Relaxed structures: GaAl7

In GaAl7, every Ga atom was replaced by Mg or Tl. Each began in the structure of GaAl7, and the atoms and the lattice relaxed within its symmetry.

MgAl7 (R-3m), relaxed in LDA:
{"group": "R-3m", "cell": {"a": 2.846, "c": 56.15}, "sites": [["Al", "3b", 0, 0, 0.5], ["Al", "6c", 0, 0, 0.1257], ["Al", "6c", 0, 0, 0.2485], ["Al", "6c", 0, 0, 0.3773], ["Mg", "3a", 0, 0, 0]]}

MgAl7 (R-3m), held on the lattice of GaAl7, relaxed in LDA:
{"group": "R-3m", "cell": {"a": 2.811, "c": 55.804}, "sites": [["Al", "3b", 0, 0, 0.5], ["Al", "6c", 0, 0, 0.1257], ["Al", "6c", 0, 0, 0.2486], ["Al", "6c", 0, 0, 0.3772], ["Mg", "3a", 0, 0, 0]]}
